Orthorhombic TiPt3Li2 from first principles

This crystal was derived from TiPd3Au2 (Cmmm) by replacing Pd by Pt, then replacing Au by Li.

The geometry is from r2SCAN (500 eV cutoff) under symmetry constraints. Values from the hybrid HSE06, PBEsol and the hybrid HISS+SOC follow a separate relaxation.

Computing times, on virtual CPUs of a shared AMD EPYC server
Method | k-points | One run
r2SCAN | 9×9×9 | 51 s on 1 CPU
PBEsol | 9×9×9 | 35 s on 1 CPU
r2SCAN+SOC | 9×9×9 | 91 s on 1 CPU
HSE06 | 7×7×7 | 34 s on 4 CPUs
HISS+SOC | 7×7×7 | 1.7 min on 12 CPUs
One run is the wall time to compute the 6-atom cell from scratch, at fixed geometry with those k-points, plus any analysis of its bands, orbitals and charges, which differs between methods.

HSE06 tends to make a metal's bands too wide and its moments too large, so a GGA is often nearer to measurement. HISS+SOC tends to make a metal's bands too wide and its moments too large, so a GGA is often nearer to measurement. HISS is a doubly range-separated hybrid on PBE, with exact exchange only at middle range. The density of states is a broadened average over interpolated bands, and can be 20% or more from the value at the Fermi level itself.

Property | Method and value
Formation energy (eV/atom) | r2SCAN gives −0.824, HSE06 gives −0.871, PBEsol gives −0.745
Volume per atom (Å³) | r2SCAN gives 13.80, HSE06 gives 13.72, PBEsol gives 13.56, HISS+SOC gives 13.56
Bulk modulus (GPa) | HSE06 gives 146, PBEsol gives 152
Density of states at E_F (states/eV per atom) | r2SCAN gives 0.31, HSE06 gives 0.25, PBEsol gives 0.32, HISS+SOC gives 0.22
Shear modulus (GPa) | PBEsol gives 65
Debye temperature from elasticity (K) | PBEsol gives 310
Highest phonon at Γ (cm⁻¹) | HSE06 gives 466, PBEsol gives 470

It has no band gap in r2SCAN, and the states at the Fermi level are mainly Ti d and Pt d. It has none in HSE06 or HISS+SOC either.

At 0 K, PBEsol finds no imaginary vibration at the zone centre.

The crystal is orthorhombic (Cmmm). Its primitive cell in extended XYZ format, in Å:
6
Lattice="2.0552 -5.9639 0 2.0552 5.9639 0 0 0 3.3783" pbc="T T T"
Ti 0 0 0
Pt 2.055 0 1.689
Pt 2.055 -3.971 1.689
Pt 2.055 3.971 1.689
Li 2.055 -2.019 0
Li 2.055 2.019 0